Relaxed structures: HfSi2O6

Biaxial strain was applied to HfSi2O6 in the (001) plane. Positive strain is tensile. Indices refer to the conventional cell of the ordered crystal (C2). The atoms and the rest of the lattice relaxed, so that the only stress is the imposed one.

HfSi2O6 (C2), relaxed in SCAN (VASP):
{"group": "C2", "cell": {"a": 9.754, "b": 4.852, "c": 5.721, "beta": 92.13}, "sites": [["Hf", "2a", 0, 0.4434, 0], ["O", "4c", 0.1019, 0.6775, 0.2128], ["O", "4c", 0.1301, 0.2337, 0.8259], ["O", "4c", 0.2308, 0.0948, 0.4174], ["Si", "4c", 0.2429, 0.7723, 0.3439]]}

HfSi2O6 (C2), -0.8% biaxial strain in the (001) plane, relaxed in PBE (VASP):
{"group": "C2", "cell": {"a": 9.822, "b": 4.971, "c": 5.898, "beta": 91.79}, "sites": [["Hf", "2a", 0, 0.4549, 0], ["O", "4c", 0.1078, 0.6798, 0.205], ["O", "4c", 0.124, 0.2442, 0.8191], ["O", "4c", 0.2303, 0.0808, 0.4282], ["Si", "4c", 0.246, 0.7677, 0.345]]}

HfSi2O6 (C2), +0.8% biaxial strain in the (001) plane, relaxed in PBE (VASP):
{"group": "C2", "cell": {"a": 9.981, "b": 5.052, "c": 5.856, "beta": 91.81}, "sites": [["Hf", "2a", 0, 0.4609, 0], ["O", "4c", 0.1125, 0.6801, 0.1992], ["O", "4c", 0.1218, 0.2537, 0.8169], ["O", "4c", 0.2291, 0.0702, 0.4348], ["Si", "4c", 0.2477, 0.7655, 0.3441]]}

HfSi2O6 (C2), +1.6% biaxial strain in the (001) plane, relaxed in PBE (VASP):
{"group": "C2", "cell": {"a": 10.06, "b": 5.092, "c": 5.834, "beta": 91.8}, "sites": [["Hf", "2a", 0, 0.4644, 0], ["O", "4c", 0.1151, 0.6806, 0.1956], ["O", "4c", 0.1205, 0.2587, 0.8153], ["O", "4c", 0.2286, 0.0643, 0.4387], ["Si", "4c", 0.2487, 0.7642, 0.3436]]}

HfSi2O6 (C2), +1.6% biaxial strain in the (001) plane, relaxed in SCAN (VASP):
{"group": "C2", "cell": {"a": 9.91, "b": 4.93, "c": 5.699, "beta": 92.3}, "sites": [["Hf", "2a", 0, 0.4501, 0], ["O", "4c", 0.1103, 0.6776, 0.202], ["O", "4c", 0.1238, 0.2421, 0.8181], ["O", "4c", 0.2313, 0.0852, 0.422], ["Si", "4c", 0.2467, 0.7701, 0.3433]]}

HfSi2O6 (C2), +1.6% biaxial strain in the (001) plane, other dimensions held, relaxed in PBE (VASP):
{"group": "C2", "cell": {"a": 10.06, "b": 5.092, "c": 5.879, "beta": 91.85}, "sites": [["Hf", "2a", 0, 0.4662, 0], ["O", "4c", 0.1162, 0.6808, 0.194], ["O", "4c", 0.1198, 0.2619, 0.814], ["O", "4c", 0.2279, 0.0609, 0.4423], ["Si", "4c", 0.2492, 0.7633, 0.3435]]}
